Relaxed structures: SrCa2Au

One point defect at a time was put into SrCa2Au: Ca vacancy; Sr vacancy. The perfect cell has 32 atoms. Its lattice was held, and the atoms relaxed.

SrCa2Au (P4/mmm), relaxed in r2SCAN (our DFT code):
{"group": "P4/mmm", "cell": {"a": 3.757, "c": 9.835}, "sites": [["Au", "1b", 0, 0, 0.5], ["Ca", "2h", 0.5, 0.5, 0.3291], ["Sr", "1a", 0, 0, 0]]}

SrCa2Au (P4/mmm), relaxed in PBEsol (our DFT code):
{"group": "P4/mmm", "cell": {"a": 3.713, "c": 9.619}, "sites": [["Au", "1b", 0, 0, 0.5], ["Ca", "2h", 0.5, 0.5, 0.3271], ["Sr", "1a", 0, 0, 0]]}

SrCa2Au (P4/mmm), relaxed in r2SCAN+SOC (our DFT code):
{"group": "P4/mmm", "cell": {"a": 3.749, "c": 9.858}, "sites": [["Au", "1b", 0, 0, 0.5], ["Ca", "2h", 0.5, 0.5, 0.3295], ["Sr", "1a", 0, 0, 0]]}

SrCa2Au (P4/mmm), relaxed in AM05 (SIESTA):
{"group": "P4/mmm", "cell": {"a": 3.7, "c": 9.626}, "sites": [["Au", "1b", 0, 0, 0.5], ["Ca", "2h", 0.5, 0.5, 0.3234], ["Sr", "1a", 0, 0, 0]]}

A neutral Ca vacancy in SrCa2Au (P4/mmm), 32-atom cell, relaxed in r2SCAN (our DFT code):
{"group": "I4mm", "cell": {"a": 10.626, "c": 19.67}, "sites": [["Au", "8d", 0, 0.2505, 0.7495], ["Au", "8d", 0, 0.2728, 0.2552], ["Ca", "2a", 0, 0, 0.2968], ["Ca", "2a", 0, 0, 0.6643], ["Ca", "2a", 0, 0, 0.8347], ["Ca", "4b", 0, 0.5, 0.1631], ["Ca", "4b", 0, 0.5, 0.3404], ["Ca", "8c", 0.2398, 0.2398, 0.1664], ["Ca", "8c", 0.2482, 0.2482, 0.8372], ["Sr", "8d", 0, 0.2483, 0.4998], ["Sr", "8d", 0, 0.2505, 0.0003]]}

A neutral Ca vacancy in SrCa2Au (P4/mmm), 32-atom cell, relaxed in PBEsol (our DFT code):
{"group": "I4mm", "cell": {"a": 10.502, "c": 19.238}, "sites": [["Au", "8d", 0, 0.2512, 0.7496], ["Au", "8d", 0, 0.274, 0.2549], ["Ca", "2a", 0, 0, 0.2951], ["Ca", "2a", 0, 0, 0.6636], ["Ca", "2a", 0, 0, 0.8359], ["Ca", "4b", 0, 0.5, 0.1615], ["Ca", "4b", 0, 0.5, 0.3421], ["Ca", "8c", 0.2403, 0.2403, 0.1655], ["Ca", "8c", 0.2487, 0.2487, 0.8383], ["Sr", "8d", 0, 0.2482, 0.4998], ["Sr", "8d", 0, 0.2502, 0.0006]]}

A neutral Ca vacancy in SrCa2Au (P4/mmm), 32-atom cell, relaxed in r2SCAN+SOC (our DFT code):
{"group": "I4mm", "cell": {"a": 10.604, "c": 19.716}, "sites": [["Au", "8d", 0, 0.252, 0.75], ["Au", "8d", 0, 0.2747, 0.2546], ["Ca", "2a", 0, 0, 0.2897], ["Ca", "2a", 0, 0, 0.6655], ["Ca", "2a", 0, 0, 0.8347], ["Ca", "4b", 0, 0.5, 0.1632], ["Ca", "4b", 0, 0.5, 0.3408], ["Ca", "8c", 0.2401, 0.2401, 0.167], ["Ca", "8c", 0.2496, 0.2496, 0.8371], ["Sr", "8d", 0, 0.2484, 0.5005], ["Sr", "8d", 0, 0.2503, 0.0005]]}

A neutral Ca vacancy in SrCa2Au (P4/mmm), 32-atom cell, relaxed in AM05 (SIESTA):
{"group": "I4mm", "cell": {"a": 10.465, "c": 19.252}, "sites": [["Au", "8d", 0, 0.2547, 0.7496], ["Au", "8d", 0, 0.2759, 0.2546], ["Ca", "2a", 0, 0, 0.3025], ["Ca", "2a", 0, 0, 0.6629], ["Ca", "2a", 0, 0, 0.8375], ["Ca", "4b", 0, 0.5, 0.1588], ["Ca", "4b", 0, 0.5, 0.344], ["Ca", "8c", 0.2391, 0.2391, 0.1638], ["Ca", "8c", 0.2491, 0.2491, 0.8397], ["Sr", "8d", 0, 0.2475, 0.5002], ["Sr", "8d", 0, 0.2516, 0.9991]]}

A neutral Sr vacancy in SrCa2Au (P4/mmm), 32-atom cell, relaxed in r2SCAN (our DFT code):
{"group": "I4/mmm", "cell": {"a": 10.626, "c": 19.67}, "sites": [["Au", "4d", 0, 0.5, 0.25], ["Au", "4e", 0, 0, 0.2605], ["Au", "8f", 0.25, 0.25, 0.25], ["Ca", "16n", 0, 0.2479, 0.1706], ["Ca", "16n", 0, 0.2533, 0.3407], ["Sr", "2b", 0, 0, 0.5], ["Sr", "4c", 0, 0.5, 0], ["Sr", "8h", 0.2115, 0.2115, 0]]}

A neutral Sr vacancy in SrCa2Au (P4/mmm), 32-atom cell, relaxed in PBEsol (our DFT code):
{"group": "I4/mmm", "cell": {"a": 10.502, "c": 19.238}, "sites": [["Au", "4d", 0, 0.5, 0.25], ["Au", "4e", 0, 0, 0.2598], ["Au", "8f", 0.25, 0.25, 0.25], ["Ca", "16n", 0, 0.248, 0.1691], ["Ca", "16n", 0, 0.2532, 0.3415], ["Sr", "2b", 0, 0, 0.5], ["Sr", "4c", 0, 0.5, 0], ["Sr", "8h", 0.2135, 0.2135, 0]]}

A neutral Sr vacancy in SrCa2Au (P4/mmm), 32-atom cell, relaxed in r2SCAN+SOC (our DFT code):
{"group": "I4/mmm", "cell": {"a": 10.604, "c": 19.716}, "sites": [["Au", "4d", 0, 0.5, 0.25], ["Au", "4e", 0, 0, 0.2609], ["Au", "8f", 0.25, 0.25, 0.25], ["Ca", "16n", 0, 0.2479, 0.1708], ["Ca", "16n", 0, 0.2534, 0.3408], ["Sr", "2b", 0, 0, 0.5], ["Sr", "4c", 0, 0.5, 0], ["Sr", "8h", 0.2115, 0.2115, 0]]}

A neutral Sr vacancy in SrCa2Au (P4/mmm), 32-atom cell, relaxed in AM05 (SIESTA):
{"group": "I4/mmm", "cell": {"a": 10.465, "c": 19.252}, "sites": [["Au", "4d", 0, 0.5, 0.25], ["Au", "4e", 0, 0, 0.2596], ["Au", "8f", 0.25, 0.25, 0.25], ["Ca", "16n", 0, 0.2482, 0.1674], ["Ca", "16n", 0, 0.2529, 0.3433], ["Sr", "2b", 0, 0, 0.5], ["Sr", "4c", 0, 0.5, 0], ["Sr", "8h", 0.2155, 0.2155, 0]]}
